Relaxed structures: CrSe

In CrSe, every Cr atom was replaced by Fe or Co. Each began in the structure of CrSe, and the atoms and the lattice relaxed within its symmetry.

CoSe (P63/mmc), held on the lattice of CrSe, spin-polarized, relaxed in PBEsol (VASP):
{"group": "P6_3/mmc", "cell": {"a": 3.674, "c": 5.787}, "sites": [["Co", "2a", 0, 0, 0], ["Se", "2c", "1/3", "2/3", 0.25]]}
